Relaxed structures: Y2Pt2BiSb

Films of Y2Pt2BiSb with (11-20) faces were cut to different thicknesses. Each has the bulk's composition, and bare surfaces. Indices refer to the conventional cell of the ordered crystal (R3m). On the cubic axes of the simpler crystal in which Sb and Bi aren't told apart, (11-20) is of the type {110}. The in-plane lattice was held at the bulk's, and all atoms relaxed.

The (11-20) surface of Y2Pt2BiSb (R3m), 4.7 Å film, relaxed in PBE (VASP):
12
Lattice="8.1865 0 0 -2.7242 7.7126 0 0 0 15.3612" pbc="T T F"
Bi 6.823 3.837 6.267
Sb 4.076 0.029 6.44
Y 1.382 1.9 6.644
Y 4.108 5.795 6.631
Pt 4.061 2.892 6.703
Pt -1.334 6.756 6.68
Y 5.47 1.939 8.731
Pt 0.028 2.899 8.681
Y 0.02 5.756 8.717
Pt 2.699 6.749 8.658
Sb 2.714 3.885 8.921
Bi 5.46 7.694 9.094

The (11-20) surface of Y2Pt2BiSb (R3m), 7.1 Å film, relaxed in PBE (VASP):
18
Lattice="8.1865 0 0 -2.7242 7.7126 0 0 0 17.7224" pbc="T T F"
Bi -1.347 3.823 6.225
Sb 4.11 0.003 6.391
Y 4.091 5.786 6.543
Y 1.408 1.902 6.555
Pt 4.043 2.915 6.746
Pt -1.333 6.755 6.655
Bi 8.122 0.037 8.861
Y 5.453 1.937 8.861
Pt 0.088 2.892 8.861
Sb 2.655 3.915 8.861
Y -0.022 5.794 8.861
Pt 2.732 6.687 8.861
Pt 4.043 2.915 10.976
Pt -1.333 6.755 11.067
Y 1.408 1.902 11.168
Y 4.091 5.786 11.18
Sb 4.11 0.003 11.331
Bi -1.347 3.823 11.498

The (11-20) surface of Y2Pt2BiSb (R3m), 9.4 Å film, relaxed in PBE (VASP):
24
Lattice="8.1865 0 0 -2.7242 7.7126 0 0 0 20.0837" pbc="T T F"
Bi -1.34 3.822 6.237
Sb 1.397 7.705 6.411
Y 1.409 1.904 6.563
Y 4.081 5.792 6.579
Pt 4.056 2.91 6.736
Pt -1.335 6.752 6.658
Y 5.443 1.924 8.832
Pt 0.066 2.909 8.815
Y -0.007 5.801 8.824
Bi 8.155 0.021 8.883
Sb 2.691 3.882 8.873
Pt 2.703 6.709 8.881
Sb 4.053 0.026 11.211
Pt 4.065 2.852 11.202
Bi 6.793 3.878 11.2
Y 1.356 1.945 11.26
Y 4.08 5.78 11.252
Pt -1.297 6.765 11.268
Pt 2.694 6.766 13.348
Pt 0.027 2.896 13.426
Y 5.444 1.936 13.505
Y 0.047 5.76 13.521
Sb 2.759 3.849 13.673
Bi -2.702 7.678 13.846
